V12Cr2FeRu (I4/mmm)

V12Cr2FeRu was derived from V6MoRu (P4/mmm) by replacing Mo by Cr, then replacing 50% of the Ru by Fe in an ordered pattern.

Method
We optimised the atoms and lattice with plane-wave r2SCAN in VASP, keeping the symmetry. For comparison we relaxed it with PBEsol (VASP) and the machine-learned potential PET-OMat-S.

Computing times, on virtual CPUs of a shared AMD EPYC server
Method | k-points | One run
r2SCAN (VASP) | 6×6×6 | not given
PBEsol (VASP) | 6×6×6 | not given
SCAN (GPAW) | 6×6×6 | 22 min on 8 CPUs
OFR2 (VASP) | 6×6×6 | not given
PET-OMat-S | n/a | under 1 s on 1 CPU
One run is the wall time to compute the 16-atom cell from scratch, at fixed geometry with those k-points, plus any analysis of its bands, orbitals and charges, which differs between methods.

The properties listed below are for a state with no moment on Cr or Fe. Optical values are for the mean permittivity over polarisations, from direct transitions, broadened by 0.1 eV or more, and lack excitons, local fields and phonons. They have a k-mesh of their own (8×8×8), which can leave them a few per cent off. Free electrons have Gaussian fillings of 0.2 eV here, and an assumed damping of 0.1 eV. In tests on known metals, the reflectance of orange or red light was typically 5 points off, but up to 30 in coloured ones such as copper and gold. In tests on known crystals, the index and extinction at 193 nm were typically 0.1 off, and at times 0.6.

Structure
data_V12Cr2FeRu
_symmetry_space_group_name_H-M 'I4/mmm'
_symmetry_Int_Tables_number 139
_cell_length_a 5.87
_cell_length_b 5.87
_cell_length_c 11.767
_cell_angle_alpha 90
_cell_angle_beta 90
_cell_angle_gamma 90
loop_
_atom_site_label
_atom_site_fract_x
_atom_site_fract_y
_atom_site_fract_z
V1 0 0.5 0
V2 0 0 0.2492
V3 0.2471 0.2471 0.1257
Cr1 0 0.5 0.25
Fe1 0 0 0
Ru1 0 0 0.5

Properties
Formation energy (eV/atom): r2SCAN gives −0.085, PBEsol gives −0.149, PET-OMat-S gives −0.133
Volume per atom (Å³): r2SCAN gives 12.67, PBEsol gives 12.40, PET-OMat-S gives 12.88
Reflectance at 589 nm (%): r2SCAN gives 61.3, PBEsol gives 63.0
Refractive index at 589 nm: r2SCAN gives 3.75, PBEsol gives 3.68
Extinction coefficient at 193 nm: r2SCAN gives 2.43, PBEsol gives 2.39

It has no band gap in r2SCAN, and the states at the Fermi level are mainly V d. In GPAW, PBEsol gives a refractive index at 589 nm of 3.32 (while in VASP it gives 3.68) and an extinction coefficient at 193 nm of 2.12 (while in VASP it gives 2.39).

Stability
At 0 K, PET-OMat-S finds no imaginary vibration in a supercell of 64 atoms.